Relaxed structures: Y2InN3

A uniaxial stress strained Y2InN3 along [0001]. Positive strain is tensile. Indices refer to the conventional cell of the ordered crystal (P-3m1). On the cubic axes of the simpler crystal in which Y and In aren't told apart, [0001] is of the type <111>. The atoms and the rest of the lattice relaxed, so that the only stress is the imposed one.

Y2InN3 (P-3m1), -2% uniaxial strain along [0001], relaxed in LDA (VASP):
{"group": "P-3m1", "cell": {"a": 3.396, "c": 15.954}, "sites": [["In", "2d", "1/3", "2/3", 0.4197], ["N", "1a", 0, 0, 0], ["N", "1b", 0, 0, 0.5], ["N", "2d", "1/3", "2/3", 0.1721], ["N", "2d", "1/3", "2/3", 0.6604], ["Y", "2c", 0, 0, 0.2587], ["Y", "2d", "1/3", "2/3", 0.9139]]}

Y2InN3 (P-3m1), -1% uniaxial strain along [0001], relaxed in LDA (VASP):
{"group": "P-3m1", "cell": {"a": 3.387, "c": 16.117}, "sites": [["In", "2d", "1/3", "2/3", 0.4196], ["N", "1a", 0, 0, 0], ["N", "1b", 0, 0, 0.5], ["N", "2d", "1/3", "2/3", 0.172], ["N", "2d", "1/3", "2/3", 0.6605], ["Y", "2c", 0, 0, 0.2584], ["Y", "2d", "1/3", "2/3", 0.914]]}

Y2InN3 (P-3m1), +1% uniaxial strain along [0001], relaxed in LDA (VASP):
{"group": "P-3m1", "cell": {"a": 3.372, "c": 16.443}, "sites": [["In", "2d", "1/3", "2/3", 0.4194], ["N", "1a", 0, 0, 0], ["N", "1b", 0, 0, 0.5], ["N", "2d", "1/3", "2/3", 0.1717], ["N", "2d", "1/3", "2/3", 0.6608], ["Y", "2c", 0, 0, 0.2579], ["Y", "2d", "1/3", "2/3", 0.9141]]}

Y2InN3 (P-3m1), +2% uniaxial strain along [0001], relaxed in LDA (VASP):
{"group": "P-3m1", "cell": {"a": 3.366, "c": 16.605}, "sites": [["In", "2d", "1/3", "2/3", 0.4193], ["N", "1a", 0, 0, 0], ["N", "1b", 0, 0, 0.5], ["N", "2d", "1/3", "2/3", 0.1715], ["N", "2d", "1/3", "2/3", 0.661], ["Y", "2c", 0, 0, 0.2577], ["Y", "2d", "1/3", "2/3", 0.9142]]}

Y2InN3 (P-3m1), +2% uniaxial strain along [0001], other dimensions held, relaxed in LDA (VASP):
{"group": "P-3m1", "cell": {"a": 3.38, "c": 16.605}, "sites": [["In", "2d", "1/3", "2/3", 0.4193], ["N", "1a", 0, 0, 0], ["N", "1b", 0, 0, 0.5], ["N", "2d", "1/3", "2/3", 0.1715], ["N", "2d", "1/3", "2/3", 0.6611], ["Y", "2c", 0, 0, 0.2576], ["Y", "2d", "1/3", "2/3", 0.9142]]}
